Relaxed structures: Ti2MoAl3

The outermost plane of Al on both faces of a (100) film of Ti2MoAl3 was replaced by Si, Ga or Ge. The film has 24 atoms in its cell. They relaxed, at the in-plane lattice that an earlier step gave it.

A (100) film of Ti2MoAl3, about 8 Å thick (on the ordered crystal's own axes), relaxed in PBEsol:
24
Lattice="10.8283 0 0 0 4.1959 0 0 0 19.0843" pbc="T T F"
Al 0 2.098 6.453
Al 3.664 2.098 6.49
Al 7.165 2.098 6.49
Ti 1.778 0 6.567
Ti 9.051 0 6.567
Mo 5.414 0 6.654
Mo 0 0 8.467
Ti 3.688 0 8.528
Ti 7.14 0 8.528
Al 1.785 2.098 8.479
Al 5.414 2.098 8.545
Al 9.043 2.098 8.479
Al 0 2.098 10.539
Ti 1.726 0 10.557
Mo 5.414 0 10.617
Ti 9.102 0 10.557
Al 3.629 2.098 10.606
Al 7.199 2.098 10.606
Mo 0 0 12.431
Ti 3.636 0 12.517
Ti 7.192 0 12.517
Al 1.751 2.098 12.595
Al 5.414 2.098 12.631
Al 9.078 2.098 12.595

A (100) film of Ti2MoAl3, about 8 Å thick (on the ordered crystal's own axes), relaxed in r2SCAN:
24
Lattice="10.8283 0 0 0 4.1959 0 0 0 19.0843" pbc="T T F"
Al 0 2.098 6.438
Ti 1.778 0 6.519
Ti 9.05 0 6.519
Al 3.659 2.098 6.479
Al 7.169 2.098 6.479
Mo 5.414 0 6.605
Mo 0 0 8.451
Ti 3.689 0 8.509
Ti 7.14 0 8.509
Al 1.78 2.098 8.468
Al 5.414 2.098 8.534
Al 9.048 2.098 8.468
Ti 1.726 0 10.575
Mo 5.414 0 10.633
Ti 9.103 0 10.575
Al 0 2.098 10.55
Al 3.634 2.098 10.616
Al 7.194 2.098 10.616
Mo 0 0 12.48
Ti 3.636 0 12.565
Ti 7.192 0 12.565
Al 1.755 2.098 12.605
Al 5.414 2.098 12.647
Al 9.074 2.098 12.605

A (100) film of Ti2MoAl3, about 8 Å thick (on the ordered crystal's own axes), with Si for the outermost Al, relaxed in PBEsol:
24
Lattice="10.8283 0 0 0 4.1959 0 0 0 19.1795" pbc="T T F"
Ti 1.79 0 6.546
Ti 9.038 0 6.546
Si 0 2.098 6.617
Mo 5.414 0 6.666
Si 3.689 2.098 6.715
Si 7.14 2.098 6.715
Mo 0 0 8.454
Ti 3.708 0 8.537
Ti 7.12 0 8.537
Al 1.793 2.098 8.511
Al 9.036 2.098 8.511
Al 5.414 2.098 8.648
Al 0 2.098 10.531
Ti 1.706 0 10.642
Ti 9.122 0 10.642
Mo 5.414 0 10.726
Al 3.621 2.098 10.668
Al 7.207 2.098 10.668
Mo 0 0 12.513
Si 1.725 2.098 12.464
Si 9.103 2.098 12.464
Ti 3.624 0 12.633
Ti 7.204 0 12.633
Si 5.414 2.098 12.562

A (100) film of Ti2MoAl3, about 8 Å thick (on the ordered crystal's own axes), with Si for the outermost Al, relaxed in r2SCAN:
24
Lattice="10.8283 0 0 0 4.1959 0 0 0 19.1795" pbc="T T F"
Ti 1.793 0 6.517
Ti 9.035 0 6.517
Mo 5.414 0 6.629
Si 0 2.098 6.599
Si 3.684 2.098 6.702
Si 7.144 2.098 6.702
Mo 0 0 8.455
Ti 3.705 0 8.522
Ti 7.124 0 8.522
Al 1.784 2.098 8.506
Al 9.044 2.098 8.506
Al 5.414 2.098 8.635
Al 0 2.098 10.545
Ti 1.709 0 10.657
Mo 5.414 0 10.725
Ti 9.119 0 10.657
Al 3.63 2.098 10.673
Al 7.198 2.098 10.673
Si 1.73 2.098 12.477
Si 9.098 2.098 12.477
Mo 0 0 12.551
Si 5.414 2.098 12.58
Ti 3.621 0 12.663
Ti 7.208 0 12.663

A (100) film of Ti2MoAl3, about 8 Å thick (on the ordered crystal's own axes), with Ga for the outermost Al, relaxed in PBEsol:
24
Lattice="10.8283 0 0 0 4.1959 0 0 0 19.1795" pbc="T T F"
Ga 0 2.098 6.518
Ti 1.762 0 6.604
Ti 9.066 0 6.604
Ga 3.631 2.098 6.58
Ga 7.197 2.098 6.58
Mo 5.414 0 6.693
Mo 0 0 8.529
Al 1.777 2.098 8.532
Al 9.052 2.098 8.532
Ti 3.686 0 8.568
Ti 7.142 0 8.568
Al 5.414 2.098 8.581
Ti 1.728 0 10.612
Ti 9.1 0 10.612
Al 0 2.098 10.598
Al 3.638 2.098 10.648
Al 7.191 2.098 10.648
Mo 5.414 0 10.65
Mo 0 0 12.487
Ti 3.652 0 12.576
Ti 7.176 0 12.576
Ga 1.783 2.098 12.599
Ga 9.045 2.098 12.599
Ga 5.414 2.098 12.661

A (100) film of Ti2MoAl3, about 8 Å thick (on the ordered crystal's own axes), with Ga for the outermost Al, relaxed in r2SCAN:
24
Lattice="10.8283 0 0 0 4.1959 0 0 0 19.1795" pbc="T T F"
Ga 0 2.098 6.5
Ti 1.763 0 6.559
Ti 9.065 0 6.559
Ga 3.624 2.098 6.565
Ga 7.204 2.098 6.565
Mo 5.414 0 6.65
Mo 0 0 8.516
Al 1.771 2.098 8.524
Al 9.058 2.098 8.524
Ti 3.687 0 8.55
Ti 7.141 0 8.55
Al 5.414 2.098 8.569
Ti 1.727 0 10.629
Ti 9.101 0 10.629
Al 0 2.098 10.611
Mo 5.414 0 10.664
Al 3.644 2.098 10.655
Al 7.185 2.098 10.655
Mo 0 0 12.529
Ti 3.651 0 12.62
Ti 7.177 0 12.62
Ga 1.79 2.098 12.615
Ga 9.038 2.098 12.615
Ga 5.414 2.098 12.679

A (100) film of Ti2MoAl3, about 8 Å thick (on the ordered crystal's own axes), with Ge for the outermost Al, relaxed in PBEsol:
24
Lattice="10.8283 0 0 0 4.1959 0 0 0 19.1795" pbc="T T F"
Ti 1.78 0 6.547
Ti 9.049 0 6.547
Ge 0 2.098 6.503
Ge 3.646 2.098 6.617
Ge 7.182 2.098 6.617
Mo 5.414 0 6.67
Mo 0 0 8.478
Ti 3.705 0 8.541
Ti 7.123 0 8.541
Al 1.775 2.098 8.534
Al 9.053 2.098 8.534
Al 5.414 2.098 8.624
Ti 1.709 0 10.638
Ti 9.12 0 10.638
Al 0 2.098 10.556
Al 3.639 2.098 10.645
Al 7.189 2.098 10.645
Mo 5.414 0 10.701
Mo 0 0 12.509
Ti 3.634 0 12.632
Ti 7.194 0 12.632
Ge 1.768 2.098 12.562
Ge 9.06 2.098 12.562
Ge 5.414 2.098 12.677

A (100) film of Ti2MoAl3, about 8 Å thick (on the ordered crystal's own axes), with Ge for the outermost Al, relaxed in r2SCAN:
24
Lattice="10.8283 0 0 0 4.1959 0 0 0 19.1795" pbc="T T F"
Ti 1.781 0 6.515
Ti 9.047 0 6.515
Ge 0 2.098 6.483
Mo 5.414 0 6.63
Ge 3.64 2.098 6.603
Ge 7.188 2.098 6.603
Mo 0 0 8.482
Ti 3.702 0 8.525
Ti 7.127 0 8.525
Al 1.766 2.098 8.533
Al 9.062 2.098 8.533
Al 5.414 2.098 8.609
Al 0 2.098 10.571
Al 3.648 2.098 10.647
Al 7.18 2.098 10.647
Ti 1.712 0 10.654
Mo 5.414 0 10.697
Ti 9.116 0 10.654
Mo 0 0 12.549
Ge 1.774 2.098 12.577
Ge 9.054 2.098 12.577
Ti 3.633 0 12.664
Ti 7.195 0 12.664
Ge 5.414 2.098 12.697
